Relaxed structures: K2PbSnBr6

Hydrostatic pressure was applied to K2PbSnBr6. The atoms and the lattice relaxed at each pressure.

K2PbSnBr6 (P4/mmm), at 0.5 GPa, relaxed in PBE (VASP):
{"group": "P4/mmm", "cell": {"a": 5.875, "c": 11.743}, "sites": [["Br", "2e", 0, 0.5, 0.5], ["Br", "2f", 0, 0.5, 0], ["Br", "2h", 0.5, 0.5, 0.2466], ["K", "2g", 0, 0, 0.2432], ["Pb", "1d", 0.5, 0.5, 0.5], ["Sn", "1c", 0.5, 0.5, 0]]}

K2PbSnBr6 (P4/mmm), at 1 GPa, relaxed in PBE (VASP):
{"group": "P4/mmm", "cell": {"a": 5.832, "c": 11.656}, "sites": [["Br", "2e", 0, 0.5, 0.5], ["Br", "2f", 0, 0.5, 0], ["Br", "2h", 0.5, 0.5, 0.2467], ["K", "2g", 0, 0, 0.2437], ["Pb", "1d", 0.5, 0.5, 0.5], ["Sn", "1c", 0.5, 0.5, 0]]}

K2PbSnBr6 (P4/mmm), at 2 GPa, relaxed in PBE (VASP):
{"group": "P4/mmm", "cell": {"a": 5.757, "c": 11.505}, "sites": [["Br", "2e", 0, 0.5, 0.5], ["Br", "2f", 0, 0.5, 0], ["Br", "2h", 0.5, 0.5, 0.2468], ["K", "2g", 0, 0, 0.2447], ["Pb", "1d", 0.5, 0.5, 0.5], ["Sn", "1c", 0.5, 0.5, 0]]}
